Relaxed structures: IrPTe

In IrPTe, every P atom was replaced by N or Sb. Each began in the structure of IrPTe, and the atoms and the lattice relaxed within its symmetry.

IrPTe (P21/c), relaxed in PBEsol (VASP):
{"group": "P2_1/c", "cell": {"a": 6.261, "b": 6.032, "c": 6.209, "beta": 103.58}, "sites": [["Ir", "4e", 0.2244, 0.0236, 0.2427], ["P", "4e", 0.1301, 0.1281, 0.8666], ["Te", "4e", 0.3448, 0.6222, 0.1577]]}

IrPTe (P21/c), relaxed in revTPSS (VASP):
{"group": "P2_1/c", "cell": {"a": 6.266, "b": 6.042, "c": 6.215, "beta": 103.69}, "sites": [["Ir", "4e", 0.2245, 0.0234, 0.2429], ["P", "4e", 0.1304, 0.128, 0.8664], ["Te", "4e", 0.3446, 0.6223, 0.158]]}

IrPTe (P21/c), relaxed in mBEEF (VASP):
{"group": "P2_1/c", "cell": {"a": 6.214, "b": 5.992, "c": 6.178, "beta": 103.41}, "sites": [["Ir", "4e", 0.227, 0.021, 0.2426], ["P", "4e", 0.1316, 0.1262, 0.8651], ["Te", "4e", 0.3449, 0.6217, 0.1557]]}

IrNTe (P21/c), relaxed in PBEsol (VASP) (doubtful: two programs disagree under PBEsol):
{"group": "P2_1/c", "cell": {"a": 5.786, "b": 5.63, "c": 5.765, "beta": 102.29}, "sites": [["Ir", "4e", 0.2159, 0.0264, 0.2304], ["N", "4e", 0.1344, 0.1101, 0.8526], ["Te", "4e", 0.3261, 0.6005, 0.1648]]}

IrNTe (P21/c), relaxed in revTPSS (VASP):
{"group": "P2_1/c", "cell": {"a": 5.792, "b": 5.652, "c": 5.78, "beta": 102.33}, "sites": [["Ir", "4e", 0.2175, 0.0256, 0.231], ["N", "4e", 0.1357, 0.1106, 0.8521], ["Te", "4e", 0.326, 0.6008, 0.1647]]}

IrNTe (P21/c), relaxed in mBEEF (VASP):
{"group": "P2_1/c", "cell": {"a": 5.755, "b": 5.63, "c": 5.752, "beta": 102.14}, "sites": [["Ir", "4e", 0.2194, 0.0218, 0.2314], ["N", "4e", 0.1363, 0.1091, 0.8514], ["Te", "4e", 0.3268, 0.6, 0.1638]]}

IrSbTe (P21/c), relaxed in PBEsol (VASP):
{"group": "P2_1/c", "cell": {"a": 6.649, "b": 6.402, "c": 6.641, "beta": 104.53}, "sites": [["Ir", "4e", 0.2492, 0.0022, 0.2507], ["Sb", "4e", 0.1356, 0.1349, 0.8642], ["Te", "4e", 0.3565, 0.6296, 0.1443]]}

IrSbTe (P21/c), relaxed in revTPSS (VASP):
{"group": "P2_1/c", "cell": {"a": 6.65, "b": 6.408, "c": 6.637, "beta": 104.48}, "sites": [["Ir", "4e", 0.2487, 0.0027, 0.2508], ["Sb", "4e", 0.135, 0.1352, 0.8647], ["Te", "4e", 0.3562, 0.6297, 0.1448]]}

IrSbTe (P21/c), relaxed in mBEEF (VASP):
{"group": "P2_1/c", "cell": {"a": 6.611, "b": 6.353, "c": 6.601, "beta": 104.41}, "sites": [["Ir", "4e", 0.2504, 0.0011, 0.251], ["Sb", "4e", 0.1353, 0.1349, 0.8644], ["Te", "4e", 0.3572, 0.6294, 0.1434]]}
